Relaxed structures: Ga3AsSb2

Films of Ga3AsSb2 with (100) faces were cut to different thicknesses. Each has the bulk's composition, and bare surfaces. Indices refer to the conventional cell of the ordered crystal (I-4m2). On the cubic axes of the simpler crystal in which As and Sb aren't told apart, (100) is of the type {110}. The in-plane lattice was held at the bulk's, and all atoms relaxed.

Ga3AsSb2 (I-4m2), relaxed in LDA (GPAW):
{"group": "I-4m2", "cell": {"a": 4.188, "c": 17.664}, "sites": [["As", "2d", 0, 0.5, 0.75], ["Ga", "2a", 0, 0, 0], ["Ga", "4e", 0, 0, 0.3262], ["Sb", "4f", 0, 0.5, 0.0869]]}

The (100) surface of Ga3AsSb2 (I-4m2), 4.2 Å film, relaxed in LDA (GPAW):
12
Lattice="4.1878 0 0 0 17.6637 0 0 0 15.0946" pbc="T T F"
Sb 0 1.638 6.002
Sb 0 7.681 6.109
As 0 13.459 6.602
Ga 2.094 2.739 7.043
Ga 2.094 8.64 7.288
Ga 2.094 14.419 7.487
Ga 0 5.587 7.608
Ga 0 17.471 7.807
Ga 0 11.571 8.051
As 2.094 4.627 8.493
Sb 2.094 16.513 8.985
Sb 2.094 10.47 9.093

The (100) surface of Ga3AsSb2 (I-4m2), 6.3 Å film, relaxed in LDA (GPAW):
18
Lattice="4.1878 0 0 0 17.6637 0 0 0 17.1892" pbc="T T F"
Sb 0 1.542 6.202
Sb 0 7.207 6.197
As 0 13.209 6.362
Ga 2.094 2.859 6.945
Ga 2.094 8.55 6.898
Ga 2.094 14.404 6.912
Ga 0 0.368 8.595
As 2.094 4.652 8.595
Ga 0 6.053 8.595
Sb 2.094 10.544 8.595
Ga 0 12.145 8.595
Sb 2.094 16.425 8.595
Ga 2.094 2.859 10.244
Ga 2.094 8.55 10.291
Ga 2.094 14.404 10.277
As 0 13.209 10.828
Sb 0 1.542 10.987
Sb 0 7.207 10.992

The (100) surface of Ga3AsSb2 (I-4m2), 8.4 Å film, relaxed in LDA (GPAW):
24
Lattice="4.1878 0 0 0 17.6637 0 0 0 19.2837" pbc="T T F"
Sb 0 1.744 6.178
Sb 0 7.077 6.288
As 0 13.144 6.252
Ga 2.094 14.296 6.875
Ga 2.094 8.392 7.039
Ga 2.094 2.91 7.151
Ga 0 0.257 8.355
Ga 0 11.979 8.41
Sb 2.094 16.357 8.458
Sb 2.094 10.431 8.635
Ga 0 5.962 8.683
As 2.094 4.603 8.871
As 0 13.435 10.413
Sb 0 1.599 10.649
Ga 2.094 14.794 10.601
Sb 0 7.525 10.826
Ga 2.094 3.147 10.874
Ga 2.094 9.089 10.929
Ga 0 11.742 12.133
Ga 0 17.223 12.244
Ga 0 5.464 12.408
As 2.094 4.312 13.032
Sb 2.094 15.908 12.996
Sb 2.094 10.575 13.106
